Relaxed structures: Ti3PtSi4

A uniaxial stress strained Ti3PtSi4 along [100]. Positive strain is tensile. Indices refer to the conventional cell of the ordered crystal (P21/m). The atoms and the rest of the lattice relaxed, so that the only stress is the imposed one.

Ti3PtSi4 (P21/m), -1.2% uniaxial strain along [100], relaxed in PBE (VASP):
{"group": "P2_1/m", "cell": {"a": 6.632, "b": 3.734, "c": 9.665, "beta": 92.31}, "sites": [["Pt", "2e", 0.3081, 0.75, 0.0728], ["Si", "2e", 0.044, 0.25, 0.0713], ["Si", "2e", 0.0456, 0.25, 0.5759], ["Si", "2e", 0.4528, 0.75, 0.3213], ["Si", "2e", 0.4707, 0.75, 0.8399], ["Ti", "2e", 0.1734, 0.25, 0.3183], ["Ti", "2e", 0.1907, 0.25, 0.8228], ["Ti", "2e", 0.3246, 0.75, 0.571]]}

Ti3PtSi4 (P21/m), +1.2% uniaxial strain along [100], relaxed in PBE (VASP):
{"group": "P2_1/m", "cell": {"a": 6.794, "b": 3.687, "c": 9.619, "beta": 92.09}, "sites": [["Pt", "2e", 0.3084, 0.75, 0.0734], ["Si", "2e", 0.0443, 0.25, 0.0718], ["Si", "2e", 0.0449, 0.25, 0.5768], ["Si", "2e", 0.454, 0.75, 0.3209], ["Si", "2e", 0.4691, 0.75, 0.842], ["Ti", "2e", 0.1766, 0.25, 0.3182], ["Ti", "2e", 0.191, 0.25, 0.8227], ["Ti", "2e", 0.3222, 0.75, 0.5708]]}

Ti3PtSi4 (P21/m), +2.4% uniaxial strain along [100], relaxed in PBE (VASP):
{"group": "P2_1/m", "cell": {"a": 6.874, "b": 3.663, "c": 9.601, "beta": 91.93}, "sites": [["Pt", "2e", 0.3092, 0.75, 0.074], ["Si", "2e", 0.0446, 0.25, 0.5773], ["Si", "2e", 0.0453, 0.25, 0.0721], ["Si", "2e", 0.4548, 0.75, 0.3208], ["Si", "2e", 0.4678, 0.75, 0.8428], ["Ti", "2e", 0.1783, 0.25, 0.3182], ["Ti", "2e", 0.1909, 0.25, 0.8226], ["Ti", "2e", 0.321, 0.75, 0.5707]]}

Ti3PtSi4 (P21/m), +2.4% uniaxial strain along [100], other dimensions held, relaxed in PBE (VASP):
{"group": "P2_1/m", "cell": {"a": 6.874, "b": 3.711, "c": 9.642, "beta": 92.27}, "sites": [["Pt", "2e", 0.3104, 0.75, 0.0744], ["Si", "2e", 0.0448, 0.25, 0.5772], ["Si", "2e", 0.045, 0.25, 0.0716], ["Si", "2e", 0.454, 0.75, 0.3209], ["Si", "2e", 0.4688, 0.75, 0.843], ["Ti", "2e", 0.1771, 0.25, 0.3184], ["Ti", "2e", 0.192, 0.25, 0.8236], ["Ti", "2e", 0.3215, 0.75, 0.5712]]}
